Crystal record: Ba3Fe2O6 (I4/mmm)

Ba3Fe2O6 was modelled from Sr3Fe2O6 (I4/mmm) by replacing Sr by Ba.

LDA: plane-wave DFT (VASP), gave the structure
PET-OMat-S: machine-learned potential, relaxed for itself
MS2: meta-GGA DFT (VASP), at the LDA geometry

Computing times, on virtual CPUs of a shared server
Method | k-points | One run
LDA (VASP) | 9×9×9 | 3.7 min on 8 CPUs
MS2 (VASP) | 9×9×9 | 7.6 min on 16 CPUs
PET-OMat-S | n/a | under 1 s on 1 CPU
One run is the wall time to compute the 11-atom cell from scratch, at fixed geometry with those k-points, plus any analysis of its bands, orbitals and charges, which differs between methods.

The density of states is a broadened average over interpolated bands, and can be 20% or more from the value at the Fermi level itself. LDA often misses the gap of magnetic compounds like this one. The spins were started parallel, and another order may lie lower.

The crystal is tetragonal (I4/mmm). Its primitive cell in POSCAR format:
Ba3Fe2O6
1.0
0 -3.8865 0
-3.8865 0 0
1.9432 -1.9432 -10.6516
O Fe Ba
6 2 3
Direct
0.8093 0.1907 0.3814
0.1907 0.8093 0.6186
0.4115 0.0885 0.1771
0.9115 0.5885 0.1771
0.5885 0.9115 0.8229
0.0885 0.4115 0.8229
0.899 0.101 0.2021
0.101 0.899 0.7979
0.6814 0.3186 0.6371
0.3186 0.6814 0.3629
0.5 0.5 0

Property | Method and value
Formation energy (eV/atom) | LDA gives −2.357
Spin moment per atom (μB) | LDA gives 0.75, MS2 gives 0.20
Volume per atom (Å³) | LDA gives 14.63, PET-OMat-S gives 16.29
Bulk modulus (GPa) | PET-OMat-S gives 91
Density of states within 0.4 eV of E_F (states/eV per atom) | LDA gives 0.46, MS2 gives 0.25

It has no band gap in LDA, and the states at the Fermi level are mainly Fe d. In Quantum ESPRESSO, LDA gives a density of states within 0.4 eV of E_F of 0.38 states/eV per atom.

At 0 K, PET-OMat-S finds no imaginary vibration in a supercell of 44 atoms.